Relaxed structures: YCuW2O8

In YCuW2O8, one Y atom in 4 was replaced by Ti or La. All runs used one cell of 48 atoms, in which the atoms and the lattice relaxed.

YCuW2O8 (P2/c), relaxed in r2SCAN (our DFT code):
{"group": "P2/c", "cell": {"a": 4.983, "b": 5.893, "c": 10.888, "beta": 113.71}, "sites": [["Cu", "2f", 0.5, 0.2235, 0.25], ["O", "4g", 0.15, 0.4162, 0.1137], ["O", "4g", 0.2123, 0.1316, 0.6064], ["O", "4g", 0.2734, 0.1357, 0.3612], ["O", "4g", 0.3499, 0.3869, 0.9067], ["W", "4g", 0.2351, 0.323, 0.4834], ["Y", "2e", 0, 0.1871, 0.75]]}

YCuW2O8 (P2/c), relaxed in PBEsol (our DFT code):
{"group": "P2/c", "cell": {"a": 4.957, "b": 5.888, "c": 10.842, "beta": 113.84}, "sites": [["Cu", "2f", 0.5, 0.2221, 0.25], ["O", "4g", 0.1561, 0.4167, 0.114], ["O", "4g", 0.2124, 0.1305, 0.6066], ["O", "4g", 0.2728, 0.1391, 0.3593], ["O", "4g", 0.3469, 0.3852, 0.9067], ["W", "4g", 0.2341, 0.3252, 0.4837], ["Y", "2e", 0, 0.1818, 0.75]]}

YCuW2O8 (P2/c), relaxed in r2SCAN+D3(BJ)-ATM (our DFT code):
{"group": "P2/c", "cell": {"a": 4.98, "b": 5.839, "c": 10.851, "beta": 113.39}, "sites": [["Cu", "2f", 0.5, 0.2193, 0.25], ["O", "4g", 0.1485, 0.4187, 0.115], ["O", "4g", 0.2111, 0.1271, 0.6062], ["O", "4g", 0.2731, 0.1336, 0.3606], ["O", "4g", 0.3523, 0.386, 0.9073], ["W", "4g", 0.2348, 0.3216, 0.4835], ["Y", "2e", 0, 0.1922, 0.75]]}

YCuW2O8 (P2/c), relaxed in HSE06 (our DFT code):
{"group": "P2/c", "cell": {"a": 4.982, "b": 5.987, "c": 11.002, "beta": 114.53}, "sites": [["Cu", "2f", 0.5, 0.2417, 0.25], ["O", "4g", 0.1497, 0.412, 0.1094], ["O", "4g", 0.2165, 0.1452, 0.609], ["O", "4g", 0.2678, 0.1341, 0.3673], ["O", "4g", 0.3452, 0.3913, 0.9056], ["W", "4g", 0.2364, 0.3252, 0.4846], ["Y", "2e", 0, 0.1788, 0.75]]}

YCuW2O8 (P2/c), relaxed in HISS (our DFT code):
{"group": "P2/c", "cell": {"a": 4.97, "b": 5.94, "c": 11.019, "beta": 114.62}, "sites": [["Cu", "2f", 0.5, 0.2468, 0.25], ["O", "4g", 0.1493, 0.4126, 0.1079], ["O", "4g", 0.2176, 0.1438, 0.6095], ["O", "4g", 0.2658, 0.134, 0.3693], ["O", "4g", 0.3458, 0.3917, 0.9058], ["W", "4g", 0.2372, 0.3247, 0.4863], ["Y", "2e", 0, 0.1773, 0.75]]}

Ti substituting for Y in YCuW2O8 (P2/c), 1 in 4, spin-polarized, relaxed in r2SCAN (our DFT code):
{"group": "C2", "cell": {"a": 9.942, "b": 11.674, "c": 9.824, "beta": 92.99}, "sites": [["Cu", "2a", 0, 0.2698, 0], ["Cu", "2a", 0, 0.7619, 0], ["Cu", "4c", 0.2411, 0.4761, 0.4955], ["O", "4c", 0.0606, 0.9361, 0.8566], ["O", "4c", 0.0692, 0.4363, 0.3874], ["O", "4c", 0.0816, 0.4441, 0.8595], ["O", "4c", 0.086, 0.9403, 0.3918], ["O", "4c", 0.086, 0.1865, 0.3565], ["O", "4c", 0.0993, 0.6796, 0.3453], ["O", "4c", 0.1083, 0.1605, 0.8693], ["O", "4c", 0.1084, 0.6744, 0.8561], ["O", "4c", 0.1442, 0.5872, 0.6287], ["O", "4c", 0.1495, 0.5688, 0.1533], ["O", "4c", 0.1524, 0.0715, 0.6409], ["O", "4c", 0.1541, 0.0743, 0.1641], ["O", "4c", 0.1605, 0.2984, 0.6341], ["O", "4c", 0.1668, 0.3127, 0.1169], ["O", "4c", 0.1744, 0.8083, 0.117], ["O", "4c", 0.1837, 0.8163, 0.6331], ["Ti", "2b", 0, 0.2981, 0.5], ["W", "4c", 0.0013, 0.0351, 0.2726], ["W", "4c", 0.0045, 0.5378, 0.7357], ["W", "4c", 0.2435, 0.2187, 0.2429], ["W", "4c", 0.2468, 0.2107, 0.7627], ["Y", "2b", 0, 0.7781, 0.5], ["Y", "4c", 0.2376, 0.9723, 0.9972]]}

Ti substituting for Y in YCuW2O8 (P2/c), 1 in 4, spin-polarized, relaxed in PBEsol (our DFT code):
{"group": "C2", "cell": {"a": 9.919, "b": 11.595, "c": 9.765, "beta": 93.23}, "sites": [["Cu", "2a", 0, 0.2719, 0], ["Cu", "2a", 0, 0.7678, 0], ["Cu", "4c", 0.2397, 0.4743, 0.4944], ["O", "4c", 0.0604, 0.9331, 0.856], ["O", "4c", 0.0666, 0.4357, 0.3898], ["O", "4c", 0.083, 0.4427, 0.8605], ["O", "4c", 0.085, 0.1887, 0.3583], ["O", "4c", 0.0871, 0.9413, 0.3938], ["O", "4c", 0.0978, 0.6807, 0.3445], ["O", "4c", 0.1076, 0.674, 0.8564], ["O", "4c", 0.1077, 0.1582, 0.8717], ["O", "4c", 0.1463, 0.5884, 0.627], ["O", "4c", 0.1496, 0.5672, 0.1538], ["O", "4c", 0.1541, 0.0739, 0.1652], ["O", "4c", 0.1546, 0.0712, 0.6404], ["O", "4c", 0.159, 0.2973, 0.6336], ["O", "4c", 0.1659, 0.3125, 0.1152], ["O", "4c", 0.1733, 0.8077, 0.1139], ["O", "4c", 0.1841, 0.8188, 0.6318], ["Ti", "2b", 0, 0.3, 0.5], ["W", "4c", 0.0002, 0.0358, 0.2725], ["W", "4c", 0.0065, 0.5391, 0.7367], ["W", "4c", 0.2434, 0.2186, 0.2442], ["W", "4c", 0.2473, 0.2092, 0.7634], ["Y", "2b", 0, 0.7788, 0.5], ["Y", "4c", 0.2361, 0.9726, 0.9968]]}

Ti substituting for Y in YCuW2O8 (P2/c), 1 in 4, spin-polarized, relaxed in r2SCAN+D3(BJ)-ATM (our DFT code):
{"group": "C2", "cell": {"a": 9.935, "b": 11.601, "c": 9.805, "beta": 93.15}, "sites": [["Cu", "2a", 0, 0.2721, 0], ["Cu", "2a", 0, 0.7648, 0], ["Cu", "4c", 0.2409, 0.4748, 0.4958], ["O", "4c", 0.0612, 0.9341, 0.8565], ["O", "4c", 0.0688, 0.436, 0.3877], ["O", "4c", 0.0822, 0.4423, 0.8598], ["O", "4c", 0.0853, 0.1868, 0.3569], ["O", "4c", 0.0858, 0.9397, 0.3921], ["O", "4c", 0.0989, 0.6799, 0.3446], ["O", "4c", 0.1098, 0.1594, 0.8707], ["O", "4c", 0.1099, 0.6737, 0.8569], ["O", "4c", 0.1444, 0.5876, 0.6281], ["O", "4c", 0.148, 0.5687, 0.1528], ["O", "4c", 0.1529, 0.0742, 0.1646], ["O", "4c", 0.1532, 0.0715, 0.6408], ["O", "4c", 0.161, 0.2995, 0.6344], ["O", "4c", 0.1664, 0.3136, 0.1169], ["O", "4c", 0.1739, 0.8092, 0.1162], ["O", "4c", 0.184, 0.8173, 0.6325], ["Ti", "2b", 0, 0.2975, 0.5], ["W", "4c", 0.0003, 0.0345, 0.2725], ["W", "4c", 0.0054, 0.5375, 0.7363], ["W", "4c", 0.2429, 0.219, 0.2433], ["W", "4c", 0.2475, 0.211, 0.763], ["Y", "2b", 0, 0.777, 0.5], ["Y", "4c", 0.2374, 0.9741, 0.9971]]}

Ti substituting for Y in YCuW2O8 (P2/c), 1 in 4, spin-polarized, relaxed in HSE06 (our DFT code):
{"group": "C2", "cell": {"a": 9.948, "b": 11.86, "c": 9.901, "beta": 92.06}, "sites": [["Cu", "2a", 0, 0.2595, 0], ["Cu", "2a", 0, 0.73, 0], ["Cu", "4c", 0.2437, 0.4839, 0.4986], ["O", "4c", 0.0615, 0.9453, 0.8595], ["O", "4c", 0.0675, 0.4355, 0.3826], ["O", "4c", 0.0763, 0.4531, 0.8606], ["O", "4c", 0.081, 0.9396, 0.3852], ["O", "4c", 0.0894, 0.1838, 0.3546], ["O", "4c", 0.1006, 0.678, 0.3489], ["O", "4c", 0.1017, 0.1662, 0.8598], ["O", "4c", 0.1038, 0.6771, 0.8507], ["O", "4c", 0.1427, 0.5858, 0.6335], ["O", "4c", 0.1485, 0.0724, 0.6418], ["O", "4c", 0.1562, 0.5715, 0.1559], ["O", "4c", 0.1582, 0.0752, 0.1615], ["O", "4c", 0.1596, 0.2947, 0.6277], ["O", "4c", 0.1736, 0.3123, 0.1215], ["O", "4c", 0.1824, 0.8105, 0.6332], ["O", "4c", 0.1865, 0.811, 0.1296], ["Ti", "2b", 0, 0.2971, 0.5], ["W", "4c", 0.0001, 0.5386, 0.2666], ["W", "4c", 0.0036, 0.0366, 0.27], ["W", "4c", 0.2429, 0.2104, 0.7572], ["W", "4c", 0.2454, 0.2178, 0.2434], ["Y", "2b", 0, 0.7826, 0.5], ["Y", "4c", 0.2406, 0.9657, 0.9989]]}

Ti substituting for Y in YCuW2O8 (P2/c), 1 in 4, spin-polarized, relaxed in HISS (our DFT code):
{"group": "C2", "cell": {"a": 9.919, "b": 11.778, "c": 9.898, "beta": 91.9}, "sites": [["Cu", "2a", 0, 0.258, 0], ["Cu", "2a", 0, 0.7305, 0], ["Cu", "4c", 0.2443, 0.486, 0.4995], ["O", "4c", 0.0613, 0.9449, 0.8598], ["O", "4c", 0.0662, 0.4357, 0.381], ["O", "4c", 0.0758, 0.4524, 0.8608], ["O", "4c", 0.0794, 0.9394, 0.3836], ["O", "4c", 0.0899, 0.1835, 0.3546], ["O", "4c", 0.1011, 0.6775, 0.3491], ["O", "4c", 0.1011, 0.1662, 0.8581], ["O", "4c", 0.1029, 0.6766, 0.8495], ["O", "4c", 0.143, 0.5865, 0.6347], ["O", "4c", 0.1485, 0.0727, 0.643], ["O", "4c", 0.1561, 0.5716, 0.1563], ["O", "4c", 0.1582, 0.0752, 0.1618], ["O", "4c", 0.1604, 0.2955, 0.6273], ["O", "4c", 0.1756, 0.312, 0.1231], ["O", "4c", 0.1824, 0.8111, 0.6333], ["O", "4c", 0.1875, 0.8109, 0.1312], ["Ti", "2b", 0, 0.2972, 0.5], ["W", "4c", 0, 0.5385, 0.7349], ["W", "4c", 0.0034, 0.0364, 0.2685], ["W", "4c", 0.2426, 0.2107, 0.7557], ["W", "4c", 0.2463, 0.2177, 0.2449], ["Y", "2b", 0, 0.7831, 0.5], ["Y", "4c", 0.241, 0.9648, 0.999]]}

La substituting for Y in YCuW2O8 (P2/c), 1 in 4, relaxed in PBEsol (VASP):
{"group": "C2", "cell": {"a": 9.946, "b": 11.888, "c": 10.017, "beta": 93.33}, "sites": [["Cu", "2a", 0, 0.2598, 0], ["Cu", "2a", 0, 0.7641, 0], ["Cu", "4c", 0.2454, 0.9915, 0.4975], ["La", "2b", 0, 0.2799, 0.5], ["O", "4c", 0.0647, 0.4382, 0.8568], ["O", "4c", 0.0781, 0.943, 0.8581], ["O", "4c", 0.0782, 0.9468, 0.3889], ["O", "4c", 0.0901, 0.4511, 0.3903], ["O", "4c", 0.0943, 0.684, 0.3426], ["O", "4c", 0.0999, 0.6626, 0.8674], ["O", "4c", 0.1003, 0.1701, 0.8611], ["O", "4c", 0.1008, 0.1779, 0.3364], ["O", "4c", 0.1425, 0.0902, 0.6349], ["O", "4c", 0.1468, 0.5802, 0.6414], ["O", "4c", 0.1555, 0.0636, 0.1514], ["O", "4c", 0.1584, 0.5687, 0.1559], ["O", "4c", 0.1672, 0.8039, 0.1063], ["O", "4c", 0.1703, 0.3009, 0.1069], ["O", "4c", 0.1748, 0.8051, 0.6472], ["O", "4c", 0.186, 0.3164, 0.649], ["W", "4c", 0.0001, 0.0391, 0.7386], ["W", "4c", 0.0036, 0.5386, 0.2649], ["W", "4c", 0.2462, 0.7081, 0.7702], ["W", "4c", 0.2491, 0.7132, 0.2328], ["Y", "2b", 0, 0.7885, 0.5], ["Y", "4c", 0.2428, 0.4609, 0.9987]]}
